Relaxed structures: Na2Se

In Na2Se, every Se atom was replaced by O or Te. Each began in the structure of Na2Se, and the atoms and the lattice relaxed within its symmetry.

Na2O (Fm-3m), relaxed in rSCAN (GPAW):
{"group": "Fm-3m", "cell": {"a": 5.504}, "sites": [["Na", "8c", 0.25, 0.25, 0.25], ["O", "4a", 0, 0, 0]]}

Na2Te (Fm-3m), relaxed in rSCAN (GPAW):
{"group": "Fm-3m", "cell": {"a": 7.297}, "sites": [["Na", "8c", 0.25, 0.25, 0.25], ["Te", "4a", 0, 0, 0]]}
